Relaxed structures from a DFT study of P on B's site in BAs (F-43m)

They can include metastable forms and reference structures, such as a clean host or a free molecule. Learned potentials proposed many of the starting structures, and made any amorphous part.

A periodic cell (As27B26P, charge +1, net moment 1 μB), relaxed in HSE06:
54
Lattice="-7.1767 0 7.1767 0 7.1767 7.1767 -7.1767 7.1767 0" pbc="T T T"
B -2.41 2.412 0.037
B -4.765 4.767 0.037
P -7.176 7.178 0.067
B -4.784 2.392 2.402
B -2.391 4.787 2.402
As -3.588 3.59 3.584
As -5.987 5.991 3.569
As -8.365 8.365 3.569
B -4.769 0.017 4.778
B -7.158 2.41 4.778
B -2.386 2.388 4.772
B -9.565 4.79 4.792
B -4.789 4.791 4.772
B -0.017 4.769 4.778
B -7.176 7.178 4.779
B -2.406 7.162 4.778
B -4.787 9.566 4.792
As -5.974 3.604 5.975
As -8.369 5.986 5.973
As -3.601 5.976 5.974
As -10.751 8.379 5.974
As -5.983 8.37 5.973
As -8.378 10.751 5.975
B -4.741 2.438 7.159
B -2.434 4.741 7.159
B -7.174 4.793 7.175
B -9.563 7.181 7.175
B -4.79 7.175 7.175
B -7.178 9.563 7.175
As -8.365 3.603 8.371
As -10.751 5.989 8.371
As -5.98 5.982 8.367
As -8.372 8.374 8.367
As -3.601 8.367 8.371
As -10.764 10.766 8.368
As -5.987 10.752 8.371
As -12.977 8.553 8.472
As -8.552 12.979 8.472
B -7.181 2.419 9.585
B -4.787 4.788 9.569
B -11.933 7.175 9.587
B -7.176 7.178 9.567
B -2.419 7.181 9.587
B -9.565 9.568 9.569
B -7.171 11.937 9.585
As -8.368 5.985 10.757
As -10.76 8.378 10.765
As -5.984 8.37 10.757
As -13.153 10.769 10.765
As -8.376 10.764 10.765
As -10.768 13.154 10.765
As -8.475 8.478 13.063
As -13.054 13.054 13.063
As -10.764 10.766 13.151

A periodic cell (As27B26P), relaxed in HSE06:
54
Lattice="-7.1767 0 7.1767 0 7.1767 7.1767 -7.1767 7.1767 0" pbc="T T T"
B -2.393 2.41 0.041
B -4.768 4.786 0.042
P -7.173 7.19 0.17
B -4.781 2.396 2.4
As -5.984 6.003 3.544
As -8.352 8.366 3.544
As -3.58 3.596 3.581
B -7.159 2.407 4.796
B -9.56 4.795 4.803
B -4.79 4.805 4.763
B -11.95 7.195 4.798
B -7.168 7.185 4.771
B -2.388 7.176 4.796
B -9.547 9.564 4.763
B -4.778 9.576 4.804
B -7.179 11.964 4.798
As -5.959 3.609 5.972
As -8.359 5.994 5.975
As -3.592 5.976 5.971
As -10.745 8.393 5.971
As -5.977 8.376 5.976
As -8.378 10.76 5.972
B -4.717 2.46 7.158
B -2.442 4.732 7.158
B -7.162 4.797 7.177
B -9.557 7.192 7.177
B -4.78 7.178 7.177
B -7.176 9.573 7.177
As -8.35 3.601 8.377
As -10.751 6.003 8.378
As -5.97 5.986 8.373
As -8.368 8.384 8.373
As -3.585 8.368 8.376
As -10.757 10.774 8.374
As -5.986 10.768 8.376
As -12.905 8.618 8.479
As -8.604 12.93 8.474
B -9.555 4.797 9.577
B -11.92 7.205 9.593
B -7.168 7.185 9.573
B -14.326 9.605 9.588
B -9.56 9.578 9.583
B -7.187 11.942 9.587
B -11.955 11.969 9.583
B -9.593 14.342 9.591
As -8.361 5.992 10.769
As -10.748 8.383 10.78
As -5.976 8.379 10.769
As -13.148 10.781 10.781
As -8.366 10.767 10.779
As -10.766 13.163 10.78
As -8.44 8.454 13.097
As -13.079 13.097 13.102
As -10.758 10.774 13.169

A periodic cell (As27B26P, charge -2), relaxed in HSE06:
54
Lattice="-7.1767 0 7.1767 0 7.1767 7.1767 -7.1767 7.1767 0" pbc="T T T"
B -2.392 2.389 0.023
B -4.786 4.79 0.023
P -7.178 7.181 0.43
As -3.587 3.59 3.545
As -6.005 6.008 3.493
As -8.346 8.347 3.493
B -2.37 2.374 4.731
B -4.806 4.803 4.731
B -4.787 0.007 4.792
B -7.175 2.38 4.796
B -9.575 4.781 4.796
B 0 4.799 4.798
B -7.177 7.177 4.754
B -2.388 7.172 4.792
B -4.777 9.575 4.798
As -5.966 3.603 5.953
As -8.368 5.986 5.955
As -3.611 5.966 5.951
As -10.74 8.388 5.953
As -5.984 8.368 5.954
As -8.388 10.751 5.952
B -4.694 2.478 7.129
B -2.481 4.701 7.129
B -7.17 4.788 7.158
B -9.561 7.185 7.162
B -4.79 7.17 7.161
B -7.181 9.568 7.157
As -8.348 3.587 8.358
As -10.76 6.005 8.361
As -5.978 5.978 8.364
As -3.593 8.35 8.363
As -8.372 8.38 8.364
As -10.764 10.766 8.367
As -6.005 10.768 8.36
As -12.879 8.644 8.467
As -8.648 12.89 8.465
B -9.555 4.795 9.545
B -4.796 9.562 9.547
B -7.132 2.441 9.568
B -2.44 7.135 9.569
B -11.912 7.22 9.569
B -7.177 7.177 9.576
B -9.567 9.569 9.591
B -7.219 11.916 9.568
B -11.962 11.961 9.591
As -8.373 5.982 10.768
As -10.743 8.373 10.794
As -5.98 8.373 10.766
As -8.374 10.743 10.8
As -13.155 10.788 10.801
As -10.787 13.159 10.792
As -8.411 8.396 13.117
As -13.119 13.139 13.118
As -10.764 10.767 13.173

A periodic cell (As27B26P, charge -1, net moment 1 μB), relaxed in HSE06:
54
Lattice="-7.1767 0 7.1767 0 7.1767 7.1767 -7.1767 7.1767 0" pbc="T T T"
B -2.39 2.403 0.039
B -4.77 4.792 0.039
P -7.17 7.186 0.301
As -5.993 6.009 3.526
As -8.346 8.359 3.525
As -3.58 3.597 3.567
B -2.366 2.386 4.749
B -4.795 4.806 4.749
B -7.162 2.395 4.799
B -9.563 4.792 4.806
B 0.001 4.798 4.798
B -11.954 7.195 4.797
B -7.169 7.185 4.768
B -2.385 7.175 4.796
As -5.959 3.609 5.967
As -8.36 5.994 5.97
As -3.601 5.974 5.963
As -10.737 8.395 5.965
As -5.977 8.377 5.968
As -8.379 10.761 5.965
B -4.702 2.471 7.15
B -2.46 4.721 7.149
B -7.159 4.798 7.172
B -9.553 7.195 7.173
B -4.782 7.177 7.171
B -7.176 9.574 7.17
As -8.341 3.596 8.369
As -10.749 6.01 8.374
As -5.967 5.986 8.374
As -8.367 8.388 8.374
As -3.588 8.36 8.374
As -10.757 10.773 8.375
As -5.996 10.775 8.369
As -12.885 8.632 8.479
As -8.629 12.914 8.476
B -9.551 4.797 9.563
B -11.91 7.215 9.588
B -7.168 7.186 9.575
B -14.312 9.614 9.584
B -9.561 9.579 9.591
B -4.786 9.574 9.562
B -7.203 11.933 9.583
B -11.953 11.968 9.591
B -9.604 14.33 9.587
As -8.363 5.992 10.767
As -10.74 8.384 10.792
As -5.972 8.381 10.767
As -13.144 10.789 10.795
As -8.37 10.758 10.796
As -10.774 13.163 10.792
B -11.949 9.58 11.982
As -8.429 8.431 13.105
As -13.088 13.116 13.106
As -10.756 10.774 13.174

A periodic cell (As27B26P, charge +2), relaxed in DD-RSH-CAM:
54
Lattice="-7.1767 0 7.1767 0 7.1767 7.1767 -7.1767 7.1767 0" pbc="T T T"
B -2.419 2.422 0.04
B -4.756 4.757 0.04
B -2.409 0.033 2.417
B -4.779 2.396 2.411
B -0.034 2.413 2.418
B -7.141 4.766 2.417
B -2.396 4.783 2.411
B -4.766 7.146 2.417
As -3.588 3.59 3.597
As -5.978 5.98 3.607
As -8.374 8.375 3.607
B -4.758 0.021 4.763
B -7.153 2.421 4.764
B -9.562 4.793 4.787
B -4.778 4.782 4.796
B -0.022 4.758 4.763
B -7.176 7.178 4.795
B -2.417 7.158 4.763
B -9.574 9.574 4.796
B -4.79 9.562 4.787
As -5.984 3.602 5.984
As -8.371 5.984 5.978
As -3.597 5.987 5.984
As -10.755 8.369 5.984
As -5.981 8.372 5.978
As -8.368 10.753 5.984
B -4.768 2.412 7.163
B -7.179 4.793 7.182
B -2.408 4.767 7.163
B -9.563 7.175 7.181
B -4.789 7.18 7.181
B -7.173 9.563 7.182
As -8.374 3.61 8.373
As -10.748 5.981 8.373
As -5.982 5.985 8.365
As -8.37 8.37 8.365
As -3.604 8.375 8.373
As -5.978 10.746 8.373
As -10.764 10.766 8.367
As -13.056 8.479 8.488
As -8.473 13.053 8.488
B -4.787 4.79 9.56
B -7.176 7.178 9.566
B -9.565 9.566 9.56
As -8.368 5.987 10.752
As -10.769 8.381 10.752
As -5.984 8.369 10.752
As -13.148 10.762 10.752
As -8.381 10.77 10.752
As -10.76 13.151 10.752
As -8.506 8.511 13.032
As -13.023 13.021 13.032
As -10.764 10.766 13.137
P -7.176 7.178 14.318

A periodic cell (As27B26P, charge +1, net moment 1 μB), relaxed in DD-RSH-CAM:
54
Lattice="-7.1767 0 7.1767 0 7.1767 7.1767 -7.1767 7.1767 0" pbc="T T T"
B -2.411 2.413 0.038
B -4.765 4.766 0.038
P -7.176 7.178 0.056
B -2.417 0.007 2.412
B -4.784 2.392 2.403
B -0.008 2.417 2.409
B -7.168 4.762 2.409
B -2.391 4.786 2.403
As -3.588 3.59 3.585
As -5.986 5.99 3.572
As -8.366 8.366 3.572
B -4.768 0.018 4.777
B -7.158 2.411 4.777
B -2.388 2.389 4.775
B -9.564 4.79 4.792
B -4.788 4.79 4.775
B -0.018 4.768 4.777
B -7.176 7.178 4.781
B -2.407 7.161 4.776
B -4.787 9.566 4.792
As -5.975 3.604 5.976
As -8.369 5.986 5.973
As -3.6 5.977 5.975
As -10.753 8.379 5.975
As -5.983 8.37 5.973
As -8.378 10.752 5.975
B -4.745 2.434 7.161
B -2.431 4.745 7.161
B -7.174 4.792 7.176
B -9.563 7.18 7.176
B -4.789 7.175 7.176
B -7.178 9.563 7.176
As -8.367 3.603 8.371
As -10.752 5.988 8.371
As -5.98 5.982 8.366
As -8.372 8.374 8.366
As -3.6 8.368 8.371
As -10.764 10.766 8.368
As -5.985 10.752 8.371
As -12.983 8.547 8.474
As -8.546 12.986 8.474
B -4.787 4.788 9.569
B -11.935 7.172 9.588
B -7.176 7.178 9.566
B -9.565 9.568 9.569
As -8.368 5.985 10.756
As -10.762 8.378 10.763
As -5.984 8.37 10.757
As -13.152 10.767 10.763
As -8.376 10.765 10.763
As -10.767 13.154 10.763
As -8.479 8.482 13.057
As -10.764 10.766 13.149
As -13.049 13.05 13.057

A periodic cell (As27B26P), relaxed in DD-RSH-CAM:
54
Lattice="-7.1767 0 7.1767 0 7.1767 7.1767 -7.1767 7.1767 0" pbc="T T T"
B -2.395 2.412 0.042
B -4.766 4.784 0.043
P -7.172 7.19 0.154
B -4.781 2.396 2.402
As -5.983 6.002 3.549
As -8.353 8.367 3.548
As -3.58 3.596 3.583
B -7.158 2.409 4.795
B -9.559 4.796 4.803
B -4.788 4.804 4.767
B -11.948 7.195 4.796
B -7.168 7.185 4.773
B -2.39 7.175 4.794
B -9.548 9.565 4.767
B -4.779 9.575 4.803
B -7.18 11.963 4.796
As -5.96 3.609 5.973
As -8.36 5.994 5.976
As -3.591 5.977 5.972
As -10.746 8.393 5.972
As -5.976 8.376 5.976
As -8.377 10.761 5.973
B -4.722 2.456 7.161
B -2.438 4.737 7.161
B -7.162 4.796 7.178
B -9.557 7.192 7.178
B -4.78 7.178 7.178
B -7.175 9.573 7.178
As -8.352 3.602 8.377
As -10.751 6.002 8.378
As -5.97 5.986 8.372
As -8.368 8.384 8.372
As -3.586 8.369 8.377
As -10.757 10.773 8.373
As -5.984 10.768 8.377
As -12.916 8.607 8.48
As -8.594 12.94 8.476
B -9.556 4.797 9.579
B -11.921 7.2 9.594
B -7.168 7.185 9.574
B -14.331 9.604 9.59
B -9.56 9.578 9.583
B -7.182 11.943 9.589
B -11.955 11.969 9.583
B -9.591 14.346 9.593
As -8.362 5.992 10.768
As -10.75 8.384 10.778
As -5.975 8.379 10.768
As -13.147 10.779 10.779
As -8.367 10.769 10.777
As -10.765 13.163 10.778
As -8.447 8.461 13.09
As -13.072 13.09 13.095
As -10.758 10.774 13.165

A periodic cell (As27B26P, charge -2), relaxed in DD-RSH-CAM:
54
Lattice="-7.1767 0 7.1767 0 7.1767 7.1767 -7.1767 7.1767 0" pbc="T T T"
B -2.394 2.391 0.025
B -4.783 4.787 0.025
P -7.177 7.181 0.395
As -3.587 3.59 3.546
As -6.005 6.009 3.494
As -8.346 8.347 3.493
B -2.371 2.373 4.731
B -4.806 4.804 4.731
B -4.785 0.009 4.793
B -7.172 2.383 4.798
B -9.575 4.782 4.796
B -7.177 7.177 4.755
B -2.391 7.17 4.794
B -4.777 9.575 4.798
B -7.179 11.973 4.8
As -5.966 3.605 5.954
As -8.368 5.987 5.956
As -3.613 5.966 5.953
As -10.739 8.388 5.955
As -5.985 8.368 5.955
As -8.387 10.749 5.953
B -4.697 2.475 7.129
B -2.477 4.703 7.129
B -7.171 4.789 7.16
B -9.561 7.184 7.164
B -4.79 7.171 7.162
B -7.18 9.568 7.158
As -8.349 3.589 8.359
As -10.759 6.004 8.363
As -5.979 5.978 8.364
As -8.371 8.379 8.363
As -3.594 8.351 8.364
As -10.764 10.766 8.366
As -6.004 10.766 8.361
As -12.887 8.637 8.467
As -8.64 12.896 8.465
B -9.555 4.795 9.549
B -7.136 2.442 9.57
B -2.44 7.137 9.571
B -11.911 7.217 9.57
B -7.177 7.177 9.577
B -9.567 9.569 9.59
B -4.796 9.562 9.55
B -7.216 11.915 9.571
B -11.962 11.961 9.59
As -8.372 5.982 10.77
As -10.743 8.374 10.793
As -5.98 8.372 10.768
As -8.374 10.744 10.8
As -13.155 10.788 10.801
As -10.787 13.158 10.792
As -8.417 8.403 13.113
As -13.113 13.132 13.114
As -10.764 10.767 13.17

A periodic cell (As27B26P, charge -1, net moment 1 μB), relaxed in DD-RSH-CAM:
54
Lattice="-7.1767 0 7.1767 0 7.1767 7.1767 -7.1767 7.1767 0" pbc="T T T"
B -2.393 2.406 0.042
B -4.767 4.788 0.042
P -7.17 7.186 0.268
B -4.785 2.398 2.389
As -5.992 6.009 3.528
As -8.346 8.359 3.528
As -3.58 3.597 3.568
B -7.159 2.399 4.799
B -2.367 2.386 4.751
B -9.563 4.793 4.806
B -4.794 4.806 4.751
B -0.002 4.795 4.798
B -11.951 7.196 4.798
B -7.169 7.185 4.77
B -2.388 7.174 4.797
B -4.773 9.579 4.805
As -5.959 3.61 5.968
As -8.36 5.994 5.971
As -3.601 5.975 5.965
As -10.737 8.394 5.966
As -5.977 8.377 5.969
As -8.378 10.76 5.967
B -2.456 4.724 7.149
B -4.705 2.469 7.15
B -7.16 4.798 7.174
B -9.554 7.194 7.175
B -4.782 7.178 7.173
B -7.176 9.574 7.171
As -8.342 3.599 8.37
As -10.747 6.009 8.375
As -5.967 5.986 8.373
As -8.366 8.387 8.373
As -3.589 8.361 8.375
As -10.757 10.773 8.374
As -5.995 10.772 8.37
As -12.895 8.624 8.478
As -8.619 12.923 8.476
B -9.551 4.797 9.567
B -11.911 7.212 9.59
B -7.168 7.186 9.576
B -14.317 9.613 9.586
B -9.561 9.579 9.59
B -7.198 11.934 9.585
B -11.953 11.968 9.59
B -9.603 14.333 9.589
As -8.363 5.992 10.768
As -10.741 8.385 10.79
As -5.972 8.38 10.768
As -13.144 10.787 10.793
As -8.37 10.76 10.794
As -10.773 13.162 10.79
As -8.436 8.441 13.099
As -13.081 13.106 13.101
As -10.756 10.774 13.171
